Relaxed structures: Hf2ZrO6

In Hf2ZrO6, every Zr atom was replaced by Ti, Ge or Sn. Each began in the structure of Hf2ZrO6, and the atoms and the lattice relaxed within its symmetry.

Hf2GeO6 (Immm), held on the lattice of Hf2ZrO6, relaxed in PBE (VASP):
{"group": "Immm", "cell": {"a": 3.598, "b": 5.088, "c": 10.792}, "sites": [["Ge", "2c", 0, 0, 0.5], ["Hf", "4i", 0, 0, 0.1656], ["O", "4g", 0, 0.258, 0], ["O", "8l", 0, 0.2459, 0.3368]]}
